Relaxed structures: Al2SbAs

In Al2SbAs, one Al atom in 16 was replaced by Si or Ge. All runs used one cell of 32 atoms, in which the atoms and the lattice relaxed.

Si substituting for Al in Al2SbAs (P-4m2), 1 in 16, relaxed in PBEsol (VASP):
{"group": "Fmm2", "cell": {"a": 16.669, "b": 16.907, "c": 11.801}, "sites": [["Al", "4a", 0, 0, 0.5102], ["Al", "8b", 0.25, 0.25, 0.0103], ["Al", "8c", 0, 0.2486, 0.5105], ["Al", "8d", 0.2498, 0, 0.0127], ["Al", "16e", 0.1235, 0.1256, 0.7414], ["Al", "16e", 0.1254, 0.1245, 0.2394], ["As", "8c", 0, 0.1241, 0.624], ["As", "8c", 0, 0.1249, 0.1211], ["As", "16e", 0.249, 0.125, 0.6253], ["Sb", "8d", 0.1233, 0, 0.8767], ["Sb", "8d", 0.1258, 0, 0.3739], ["Sb", "16e", 0.1247, 0.2493, 0.374], ["Si", "4a", 0, 0, 0.0113]]}

Ge substituting for Al in Al2SbAs (P-4m2), 1 in 16, relaxed in PBEsol (VASP):
{"group": "Fmm2", "cell": {"a": 16.702, "b": 16.919, "c": 11.842}, "sites": [["Al", "4a", 0, 0, 0.5093], ["Al", "8b", 0.25, 0.25, 0.0104], ["Al", "8c", 0, 0.2471, 0.5102], ["Al", "8d", 0.2497, 0, 0.5112], ["Al", "16e", 0.1242, 0.1256, 0.7406], ["Al", "16e", 0.1256, 0.1256, 0.2405], ["As", "8c", 0, 0.1233, 0.6243], ["As", "8c", 0, 0.1301, 0.1255], ["As", "16e", 0.2494, 0.125, 0.6247], ["Ge", "4a", 0, 0, 0.0118], ["Sb", "8d", 0.1253, 0, 0.3731], ["Sb", "8d", 0.1258, 0, 0.8733], ["Sb", "16e", 0.125, 0.25, 0.3748]]}
